Computed properties of BaSbAuTe3 (P21/m)

BaSbAuTe3 was derived from BaScAuTe3 (P21/m) by replacing Sc by Sb.

How was it computed?
Our DFT code relaxed the cell in PBEsol, with our DFT code's soft PAW datasets, plane waves to 420 eV, Gaussian smearing of 0.02 eV. That geometry also served for the hybrid HSE06 (VASP). A copy was also relaxed with the machine-learned potential PET-OMAD-S.

Computing times, on virtual CPUs of a shared AMD EPYC server
Method | k-points | One run
PBEsol (our DFT code) | 3×6×3 | 47 s on 1 CPU
TASK (GPAW) | 3×6×3 | not given
r2SCAN (VASP) | 3×6×3 | not given
B1WC (VASP) | 2×3×2 | not given
HSE06 (VASP) | 2×3×2 | not given
PET-OMAD-S | n/a | under 1 s on 1 CPU
One run is the wall time to compute the 12-atom cell from scratch, at fixed geometry with those k-points, plus any analysis of its bands, orbitals and charges, which differs between methods.

Spin-orbit coupling is left out of the properties listed below, though the crystal holds Sb and Te.

Where are the atoms?
The crystal is monoclinic (P21/m). Its primitive cell in extended XYZ format, in Å:
12
Lattice="9.0652 0 0.4165 0 4.4493 0 -2.5167 0 9.4296" pbc="T T T"
Sb 5.655 3.337 1.614
Sb 0.894 1.112 8.232
Te -1.185 3.337 8.36
Te 7.734 1.112 1.486
Te 2.999 3.337 8.051
Te 3.55 1.112 1.795
Te 5.637 3.337 4.694
Te 0.911 1.112 5.152
Ba 0.914 3.337 2.537
Ba 5.635 1.112 7.309
Au -0.844 3.337 5.538
Au 7.393 1.112 4.308

Sb has 6 Te at 3.00 to 3.08 Å.

What does the calculation predict?
Property | PBEsol | HSE06 | PET-OMAD-S
Band gap (eV) | 0.28 | 0.86 | n/a
Formation energy (eV/atom) | −0.628 | n/a | −0.601
Volume per atom (Å³) | 32.08 | n/a | 32.51
Bulk modulus (GPa) | 33 | n/a | 29
Shear modulus (GPa) | 18 | n/a | 16
Debye temperature from elasticity (K) | 165 | n/a | 153

What is known of its stability?
At 0 K, PBEsol finds no imaginary vibration at the zone centre.